TiTa2W4 (C2/m)

The starting structure is that of W (Im-3m), with 2/7 of the W replaced by Ta and 1/7 of the W replaced by Ti in one ordered arrangement.

Method
The geometry is from r2SCAN (VASP, 450 eV cutoff) under symmetry constraints. Values from PBEsol (GPAW) and the machine-learned potential PET-OMAD-S follow a separate relaxation.

Computing times, on virtual CPUs of a shared Intel Xeon server
Method | k-points | One run
r2SCAN (VASP) | 13×13×6 | not given
r2SCAN (GPAW) | 13×13×6 | 14 min on 8 CPUs
PBEsol (GPAW) | 13×13×6 | 4.5 min on 8 CPUs
PET-OMAD-S | n/a | under 1 s on 1 CPU
One run is the wall time to compute the 7-atom cell from scratch, at fixed geometry with those k-points, plus any analysis of its bands, orbitals and charges, which differs between methods.

The density of states is a broadened average over interpolated bands, and can be 20% or more from the value at the Fermi level itself.

Structure
Monoclinic, C2/m (No. 12), with a = 10.137 Å, b = 3.200 Å, c = 7.200 Å, β = 97.6°
Ti 2c (0, 0, 1/2)
Ta 4i (0.2811, 0, 0.350)
W 4i (0.5687, 0, 0.209), 4i (0.8593, 0, 0.069)

Properties
Property | Method and value
Formation energy (eV/atom) | r2SCAN gives −0.039, PBEsol gives −0.049, PET-OMAD-S gives −0.036
Volume per atom (Å³) | r2SCAN gives 16.54, PBEsol gives 16.19, PET-OMAD-S gives 16.24
Bulk modulus (GPa) | PET-OMAD-S gives 218
Density of states at E_F (states/eV per atom) | r2SCAN gives 0.75, PBEsol gives 0.76

It has no band gap in r2SCAN, and the states at the Fermi level are mainly W d and Ta d.

Stability
At 0 K, PET-OMAD-S finds no imaginary vibration in a supercell of 56 atoms.